Tetragonal La2Ir4GeSi3 from first principles

The starting structure is a calculated one from the Alexandria database (agm004508174).

Method
r2SCAN: meta-GGA DFT (VASP), gave the structure
HSE06: hybrid DFT (VASP), at the r2SCAN geometry
PBEsol: plane-wave DFT (GPAW), relaxed for itself
PET-OMat-S: machine-learned potential, relaxed for itself

Computing times, on virtual CPUs of a shared Intel Xeon server
Method | k-points | One run
r2SCAN (VASP) | 8×8×4 | not given
r2SCAN (GPAW) | 8×8×4 | 9.6 min on 8 CPUs
PBEsol (GPAW) | 8×8×4 | 3.6 min on 6 CPUs
LAK (VASP) | 8×8×4 | not given
HSE06 (VASP) | 8×8×4 | not given
PET-OMat-S | n/a | under 1 s on 1 CPU
One run is the wall time to compute the 10-atom cell from scratch, at fixed geometry with those k-points, plus any analysis of its bands, orbitals and charges, which differs between methods. HSE06 (VASP) takes its exact exchange from every second k-point along each axis.

HSE06 tends to make a metal's bands too wide and its moments too large, so a GGA is often nearer to measurement. The density of states is a broadened average over interpolated bands, and can be 20% or more from the value at the Fermi level itself.

Structure
The crystal is tetragonal, P-4m2 (No. 115), with a = 4.228 Å, c = 9.995 Å. Its sites are Si 1d (0, 0, 1/2), 2g (1/2, 0, 0.126); Ge 1c (1/2, 1/2, 1/2); La 2g (0, 1/2, 0.255); Ir 1a (0, 0, 0), 1b (1/2, 1/2, 0), 2g (1/2, 0, 0.369).

Stability
At 0 K, PET-OMat-S finds no imaginary vibration in a supercell of 40 atoms.

Properties
Formation energy (eV/atom): r2SCAN gives −1.065, PBEsol gives −0.975, PET-OMat-S gives −0.975
Volume per atom (Å³): r2SCAN gives 17.87, PBEsol gives 17.57, PET-OMat-S gives 18.06
Bulk modulus (GPa): PET-OMat-S gives 158
Density of states at E_F (states/eV per atom): r2SCAN gives 0.54, HSE06 gives 0.44, PBEsol gives 0.57

It has no band gap in r2SCAN. It has none in HSE06 either. With 11×11×5 k-points in place of 8×8×4, r2SCAN gives a density of states at E_F of 0.49 states/eV per atom.